Relaxed structures: Hf2TiRuN4

In Hf2TiRuN4, every Ti atom was replaced by Si, Zr or W. Each began in the structure of Hf2TiRuN4, and the atoms and the lattice relaxed within its symmetry.

Hf2SiRuN4 (Pmmm), spin-polarized, unstable to distortion according to a learned potential, relaxed in SCAN (VASP) (doubtful):
{"group": "Pmmm", "cell": {"a": 2.966, "b": 4.295, "c": 6.557}, "sites": [["Hf", "2q", 0, 0, 0.2391], ["N", "1b", 0.5, 0, 0], ["N", "1d", 0.5, 0, 0.5], ["N", "2r", 0, 0.5, 0.3159], ["Ru", "1f", 0.5, 0.5, 0], ["Si", "1h", 0.5, 0.5, 0.5]]}

Hf2ZrRuN4 (Pmmm), unstable to distortion according to a learned potential, relaxed in SCAN (VASP):
{"group": "Pmmm", "cell": {"a": 3.205, "b": 4.519, "c": 6.173}, "sites": [["Hf", "2q", 0, 0, 0.2405], ["N", "1b", 0.5, 0, 0], ["N", "1d", 0.5, 0, 0.5], ["N", "2r", 0, 0.5, 0.245], ["Ru", "1f", 0.5, 0.5, 0], ["Zr", "1h", 0.5, 0.5, 0.5]]}

Hf2WRuN4 (Pmmm), unstable to distortion according to a learned potential, relaxed in SCAN (VASP):
{"group": "Pmmm", "cell": {"a": 3.16, "b": 4.383, "c": 6.159}, "sites": [["Hf", "2q", 0, 0, 0.2489], ["N", "1b", 0.5, 0, 0], ["N", "1d", 0.5, 0, 0.5], ["N", "2r", 0, 0.5, 0.25], ["Ru", "1f", 0.5, 0.5, 0], ["W", "1h", 0.5, 0.5, 0.5]]}

Hf2ZrRuN4 (Pmmm), held on the lattice of Hf2TiRuN4, relaxed in PBE (VASP):
{"group": "Pmmm", "cell": {"a": 3.162, "b": 4.445, "c": 6.171}, "sites": [["Hf", "2q", 0, 0, 0.2413], ["N", "1b", 0.5, 0, 0], ["N", "1d", 0.5, 0, 0.5], ["N", "2r", 0, 0.5, 0.2428], ["Ru", "1f", 0.5, 0.5, 0], ["Zr", "1h", 0.5, 0.5, 0.5]]}

Hf2ZrRuN4 (Pmmm), held on the lattice of Hf2TiRuN4, relaxed in SCAN (VASP):
{"group": "Pmmm", "cell": {"a": 3.138, "b": 4.404, "c": 6.141}, "sites": [["Hf", "2q", 0, 0, 0.2415], ["N", "1b", 0.5, 0, 0], ["N", "1d", 0.5, 0, 0.5], ["N", "2r", 0, 0.5, 0.2434], ["Ru", "1f", 0.5, 0.5, 0], ["Zr", "1h", 0.5, 0.5, 0.5]]}
